Relaxed structures: NaAlGe

Films of NaAlGe with (100) faces were cut to different thicknesses. Each has the bulk's composition, and bare surfaces. The in-plane lattice was held at the bulk's, and all atoms relaxed.

NaAlGe (P4/nmm), relaxed in r2SCAN (VASP):
{"group": "P4/nmm", "origin": 2, "cell": {"a": 4.141, "c": 7.34}, "sites": [["Al", "2a", 0.25, 0.75, 0], ["Ge", "2c", 0.25, 0.25, 0.786], ["Na", "2c", 0.25, 0.25, 0.3612]]}

The (100) surface of NaAlGe (P4/nmm), 6.2 Å film, relaxed in r2SCAN (VASP):
9
Lattice="4.1414 0 0 0 7.3436 0 0 0 17.145" pbc="T T F"
Ge 2.071 1.431 6.304
Na 2.071 4.696 6.405
Al 0 0.121 6.594
Al 2.071 0.09 8.573
Na 0 2.65 8.573
Ge 0 5.722 8.573
Al 0 0.121 10.551
Na 2.071 4.696 10.74
Ge 2.071 1.431 10.841

The (100) surface of NaAlGe (P4/nmm), 8.3 Å film, relaxed in r2SCAN (VASP):
12
Lattice="4.1414 0 0 0 7.3436 0 0 0 19.2175" pbc="T T F"
Ge 2.071 1.629 6.491
Na 2.071 4.696 6.497
Al 0 0.307 6.655
Ge 0 5.789 8.48
Al 2.071 0.03 8.571
Na 0 2.704 8.662
Na 2.071 4.639 10.555
Al 0 7.313 10.647
Ge 2.071 1.555 10.738
Al 2.071 7.036 12.562
Na 0 2.647 12.721
Ge 0 5.714 12.726

The (100) surface of NaAlGe (P4/nmm), 10.4 Å film, relaxed in r2SCAN (VASP):
15
Lattice="4.1414 0 0 0 7.3436 0 0 0 21.2901" pbc="T T F"
Ge 2.071 1.516 6.404
Na 2.071 4.659 6.427
Al 0 0.19 6.613
Al 2.071 0.008 8.531
Ge 0 5.724 8.512
Na 0 2.652 8.594
Ge 2.071 1.508 10.645
Na 2.071 4.694 10.645
Al 0 7.285 10.645
Na 0 2.652 12.696
Al 2.071 0.008 12.759
Ge 0 5.724 12.778
Al 0 0.19 14.678
Ge 2.071 1.516 14.886
Na 2.071 4.659 14.863

The (100) surface of NaAlGe (P4/nmm), 12.4 Å film, relaxed in r2SCAN (VASP):
18
Lattice="4.1414 0 0 0 7.3436 0 0 0 23.3626" pbc="T T F"
Ge 2.071 1.599 6.498
Na 2.071 4.699 6.481
Al 0 0.271 6.671
Ge 0 5.773 8.506
Al 2.071 0.026 8.579
Na 0 2.714 8.629
Al 0 0.021 10.629
Na 2.071 4.714 10.608
Ge 2.071 1.581 10.691
Ge 0 5.763 12.672
Al 2.071 7.323 12.733
Na 0 2.63 12.754
Na 2.071 4.629 14.733
Al 0 7.317 14.784
Ge 2.071 1.57 14.856
Al 2.071 7.073 16.692
Na 0 2.645 16.881
Ge 0 5.745 16.864

The (100) surface of NaAlGe (P4/nmm), 12.4 Å film, relaxed in PBEsol (GPAW):
18
Lattice="4.1514 0 0 0 7.3693 0 0 0 23.3626" pbc="T T F"
Ge 2.076 1.633 6.504
Na 2.076 4.733 6.478
Al 0 0.266 6.676
Ge 0 5.786 8.515
Al 2.076 0.047 8.595
Na 0 2.737 8.636
Al 0 0.035 10.635
Na 2.076 4.73 10.605
Ge 2.076 1.612 10.699
Ge 0 5.757 12.664
Al 2.076 7.334 12.728
Na 0 2.639 12.757
Na 2.076 4.632 14.727
Ge 2.076 1.583 14.847
Al 0 7.322 14.768
Al 2.076 7.103 16.686
Na 0 2.636 16.885
Ge 0 5.736 16.859
